Relaxed structures: PtPdMg2

Films of PtPdMg2 with (010) faces were cut to different thicknesses. Each has the bulk's composition, and bare surfaces. Indices refer to the conventional cell of the ordered crystal (C2/m). On the hexagonal axes of the simpler crystal in which Pd and Pt aren't told apart, (010) is of the type {11-20}. The in-plane lattice was held at the bulk's, and all atoms relaxed.

The (010) surface of PtPdMg2 (C2/m), 4.5 Å film, relaxed in PBE:
12
Lattice="5.2717 -0.0003 0 -1.6908 8.3826 0 0 0 16.0106" pbc="T T F"
Mg 3.613 2.123 6.37
Mg -0.032 6.259 6.37
Pd 1.79 4.191 6.644
Pt 0 0 6.664
Pd 2.636 0 8.005
Mg 0.924 2.104 8.005
Pt -0.845 4.191 8.005
Mg 2.657 6.279 8.005
Pt 0 0 9.346
Pd 1.79 4.191 9.367
Mg 3.613 2.123 9.64
Mg -0.032 6.259 9.64

The (010) surface of PtPdMg2 (C2/m), 6.0 Å film, relaxed in PBE:
16
Lattice="5.2717 -0.0003 0 -1.6908 8.3826 0 0 0 17.5159" pbc="T T F"
Mg 3.612 2.104 6.26
Mg -0.031 6.279 6.26
Pd 1.79 4.191 6.811
Pt 0 0 6.864
Pd 2.636 0 7.813
Pt -0.845 4.191 7.797
Mg 0.9 2.108 8.073
Mg 2.681 6.274 8.073
Mg 3.527 2.083 9.443
Mg 0.054 6.299 9.443
Pt 0 0 9.719
Pd 1.79 4.191 9.703
Pd 2.636 0 10.704
Pt -0.845 4.191 10.651
Mg 0.814 2.087 11.256
Mg 2.767 6.295 11.256

The (010) surface of PtPdMg2 (C2/m), 7.5 Å film, relaxed in PBE:
20
Lattice="5.2717 -0.0003 0 -1.6908 8.3826 0 0 0 19.0211" pbc="T T F"
Mg 3.601 2.102 6.325
Mg -0.02 6.28 6.325
Pd 1.79 4.191 6.701
Pt 0 0 6.779
Pt -0.845 4.191 7.907
Pd 2.636 0 7.996
Mg 0.922 2.114 7.954
Mg 2.658 6.269 7.954
Pt 0 0 9.511
Mg 3.579 2.137 9.511
Pd 1.79 4.191 9.511
Mg 0.002 6.245 9.511
Pd 2.636 0 11.025
Mg 0.922 2.114 11.067
Pt -0.845 4.191 11.114
Mg 2.658 6.269 11.067
Pt 0 0 12.242
Pd 1.79 4.191 12.32
Mg 3.601 2.102 12.696
Mg -0.02 6.28 12.696

The (010) surface of PtPdMg2 (C2/m), 9.0 Å film, relaxed in PBE:
24
Lattice="5.2717 -0.0003 0 -1.6908 8.3826 0 0 0 20.5264" pbc="T T F"
Mg 3.639 2.125 6.248
Mg -0.058 6.257 6.248
Pd 1.79 4.191 6.786
Pt 0 0 6.901
Pd 2.636 0 7.836
Pt -0.845 4.191 7.875
Mg 0.923 2.117 8.026
Mg 2.658 6.265 8.026
Mg 3.55 2.084 9.379
Mg 0.031 6.299 9.379
Pt 0 0 9.701
Pd 1.79 4.191 9.661
Pt -0.845 4.191 10.825
Pd 2.636 0 10.865
Mg 0.877 2.107 11.148
Mg 2.704 6.275 11.148
Mg 3.503 2.074 12.501
Mg 0.077 6.309 12.501
Pt 0 0 12.651
Pd 1.79 4.191 12.691
Pt -0.845 4.191 13.626
Pd 2.636 0 13.74
Mg 0.787 2.066 14.279
Mg 2.794 6.316 14.279
